Computed properties of YMoAs3 (P21/m)

This crystal was modelled from YWN3 (P21/m) by replacing N by As, then replacing W by Mo.

Structure relaxed by r2SCAN in the program VASP. Relaxed separately: PBEsol (VASP) and the machine-learned potential MACE-MPA-0.

Computing times, on virtual CPUs of a shared Intel Xeon server
Method | k-points | One run
r2SCAN (VASP) | 4×6×3 | not given
r2SCAN (GPAW) | 4×6×3 | 11 min on 8 CPUs
PBEsol (VASP) | 4×6×3 | not given
LAK (VASP) | 4×6×3 | not given
HSE06 (VASP) | 2×4×2 | not given
MACE-MPA-0 | n/a | under 1 s on 1 CPU
One run is the wall time to compute the 10-atom cell from scratch, at fixed geometry with those k-points, plus any analysis of its bands, orbitals and charges, which differs between methods.

The crystal is monoclinic (P21/m). Its primitive cell in POSCAR format:
YMoAs3
1.0
7.3797 0 -0.0985
0 4.24 0
-3.2417 0 9.6553
As Y Mo
6 2 2
Direct
0.0678 0.75 0.6584
0.9322 0.25 0.3416
0.5871 0.75 0.666
0.4129 0.25 0.334
0.6206 0.75 0.0667
0.3794 0.25 0.9333
0.2274 0.75 0.4332
0.7726 0.25 0.5668
0.3921 0.75 0.8092
0.6079 0.25 0.1908

Y has 6 As at 2.88 to 2.96 Å; Mo has 5 As at 2.36 to 2.61 Å.

At 0 K, MACE-MPA-0 finds a vibration that is very soft or unstable.

Formation energy (eV/atom): r2SCAN gives −0.364, PBEsol gives −0.181, MACE-MPA-0 gives −0.259
Volume per atom (Å³): r2SCAN gives 30.08, PBEsol gives 29.26, MACE-MPA-0 gives 30.30

It has no band gap in r2SCAN. MS-B86bl in the program VASP has no result, as it relaxes the crystal to another structure. The hybrid PBE0 in the program VASP has no result, as it ends with partly filled bands, in which exact exchange at long range can trap a run.